Ta2Ru2RhCo3 (C2/m)

The starting structure is that of TaCo3 (Pm-3m), with 1/3 of the Co replaced by Ru and 1/6 of the Co replaced by Rh in one ordered arrangement.

How was it computed?
PBEsol: plane-wave DFT (VASP), gave the structure
MACE-MPA-0: machine-learned potential, relaxed for itself
r2SCAN: meta-GGA DFT (VASP), at the PBEsol geometry

Computing times, on virtual CPUs of a shared server
Method | k-points | One run
PBEsol (VASP) | 9×9×9 | 2.1 min on 8 CPUs
r2SCAN (VASP) | 9×9×9 | 5.1 min on 16 CPUs
MACE-MPA-0 | n/a | under 1 s on 1 CPU
One run is the wall time to compute the 8-atom cell from scratch, at fixed geometry with those k-points, plus any analysis of its bands, orbitals and charges, which differs between methods.

The density of states is a broadened average over interpolated bands, and can be 20% or more from the value at the Fermi level itself. The properties listed below are for a state with no moment on Co. The k-mesh alone can make changes of about 3% in the density of states, so its trend here is hardly resolved.

What does the calculation predict?
Property | Method and value
Formation energy (eV/atom) | PBEsol gives −0.244, MACE-MPA-0 gives −0.230
Volume per atom (Å³) | PBEsol gives 13.07, MACE-MPA-0 gives 13.63
Bulk modulus (GPa) | MACE-MPA-0 gives 254
Density of states at E_F (states/eV per atom) | PBEsol gives 1.00, r2SCAN gives 0.86

It has no band gap in PBEsol, and the states at the Fermi level are mainly Co d and Ru d.

What is known of its stability?
At 0 K, MACE-MPA-0 finds no imaginary vibration in a supercell of 64 atoms.

Where are the atoms?
{"space_group": "C2/m (No. 12)", "abc_angstrom": [9.097, 5.304, 5.279], "angles": [90, 124.81, 90], "sites": [["Co", "4e", 0.25, 0.25, 0], ["Co", "2c", 0, 0, 0.5], ["Ru", "4f", 0.25, 0.25, 0.5], ["Rh", "2b", 0, 0.5, 0], ["Ta", "2a", 0, 0, 0], ["Ta", "2d", 0, 0.5, 0.5]]}